Relaxed structures: ZrOS

Biaxial strain was applied to ZrOS in the (110) plane. Positive strain is tensile. Indices refer to the conventional cell of the ordered crystal (P4/nmm). The atoms and the rest of the lattice relaxed, so that the only stress is the imposed one.

ZrOS (P4/nmm), -1.2% biaxial strain in the (110) plane, relaxed in r2SCAN:
{"group": "Cmme", "cell": {"a": 5.031, "b": 5.137, "c": 6.3}, "sites": [["O", "4a", 0.25, 0, 0], ["S", "4g", 0, 0.25, 0.6282], ["Zr", "4g", 0, 0.25, 0.1968]]}

ZrOS (P4/nmm), -1.2% biaxial strain in the (110) plane, relaxed in PBEsol:
{"group": "Cmme", "cell": {"a": 4.985, "b": 5.089, "c": 6.251}, "sites": [["O", "4a", 0.25, 0, 0], ["S", "4g", 0, 0.25, 0.6261], ["Zr", "4g", 0, 0.25, 0.1974]]}

ZrOS (P4/nmm), -2.4% biaxial strain in the (110) plane, relaxed in r2SCAN:
{"group": "Cmme", "cell": {"a": 4.97, "b": 5.186, "c": 6.223}, "sites": [["O", "4a", 0.25, 0, 0], ["S", "4g", 0, 0.25, 0.6278], ["Zr", "4g", 0, 0.25, 0.1974]]}

ZrOS (P4/nmm), -2.4% biaxial strain in the (110) plane, relaxed in PBEsol:
{"group": "Cmme", "cell": {"a": 4.925, "b": 5.138, "c": 6.175}, "sites": [["O", "4a", 0.25, 0, 0], ["S", "4g", 0, 0.25, 0.626], ["Zr", "4g", 0, 0.25, 0.198]]}

ZrOS (P4/nmm), -3.6% biaxial strain in the (110) plane, relaxed in r2SCAN:
{"group": "Cmme", "cell": {"a": 4.909, "b": 5.24, "c": 6.147}, "sites": [["O", "4a", 0.25, 0, 0], ["S", "4g", 0, 0.25, 0.6276], ["Zr", "4g", 0, 0.25, 0.1978]]}

ZrOS (P4/nmm), -3.6% biaxial strain in the (110) plane, relaxed in PBEsol:
{"group": "Cmme", "cell": {"a": 4.864, "b": 5.193, "c": 6.099}, "sites": [["O", "4a", 0.25, 0, 0], ["S", "4g", 0, 0.25, 0.6261], ["Zr", "4g", 0, 0.25, 0.1982]]}

ZrOS (P4/nmm), -3.6% biaxial strain in the (110) plane, other dimensions held, relaxed in r2SCAN:
{"group": "Cmme", "cell": {"a": 4.909, "b": 5.092, "c": 6.147}, "sites": [["O", "4a", 0.25, 0, 0], ["S", "4g", 0, 0.25, 0.6273], ["Zr", "4g", 0, 0.25, 0.1992]]}

ZrOS (P4/nmm), -3.6% biaxial strain in the (110) plane, other dimensions held, relaxed in PBEsol:
{"group": "Cmme", "cell": {"a": 4.864, "b": 5.046, "c": 6.099}, "sites": [["O", "4a", 0.25, 0, 0], ["S", "4g", 0, 0.25, 0.6257], ["Zr", "4g", 0, 0.25, 0.1997]]}
